Relaxed structures: TiNb3Co8

Biaxial strain was applied to TiNb3Co8 in the (001) plane. Positive strain is tensile. The atoms and the rest of the lattice relaxed, so that the only stress is the imposed one.

TiNb3Co8 (P-4m2), -0.5% biaxial strain in the (001) plane, spin-polarized, relaxed in PBE (Quantum ESPRESSO):
{"group": "P-4m2", "cell": {"a": 4.719, "c": 6.742}, "sites": [["Co", "4j", 0, 0.2498, 0.6259], ["Co", "4k", 0.2484, 0.5, 0.8754], ["Nb", "1c", 0.5, 0.5, 0.5], ["Nb", "2g", 0, 0.5, 0.2462], ["Ti", "1a", 0, 0, 0]]}

TiNb3Co8 (P-4m2), -1% biaxial strain in the (001) plane, spin-polarized, relaxed in PBE (Quantum ESPRESSO):
{"group": "P-4m2", "cell": {"a": 4.695, "c": 6.773}, "sites": [["Co", "4j", 0, 0.2498, 0.6259], ["Co", "4k", 0.2483, 0.5, 0.8755], ["Nb", "1c", 0.5, 0.5, 0.5], ["Nb", "2g", 0, 0.5, 0.2461], ["Ti", "1a", 0, 0, 0]]}

TiNb3Co8 (P-4m2), -1.5% biaxial strain in the (001) plane, spin-polarized, relaxed in PBE (Quantum ESPRESSO):
{"group": "P-4m2", "cell": {"a": 4.672, "c": 6.805}, "sites": [["Co", "4j", 0, 0.2498, 0.6259], ["Co", "4k", 0.2483, 0.5, 0.8756], ["Nb", "1c", 0.5, 0.5, 0.5], ["Nb", "2g", 0, 0.5, 0.246], ["Ti", "1a", 0, 0, 0]]}

TiNb3Co8 (P-4m2), -1.5% biaxial strain in the (001) plane, other dimensions held, spin-polarized, relaxed in PBE (Quantum ESPRESSO):
{"group": "P-4m2", "cell": {"a": 4.672, "c": 6.711}, "sites": [["Co", "4j", 0, 0.2497, 0.6259], ["Co", "4k", 0.2483, 0.5, 0.8755], ["Nb", "1c", 0.5, 0.5, 0.5], ["Nb", "2g", 0, 0.5, 0.2458], ["Ti", "1a", 0, 0, 0]]}
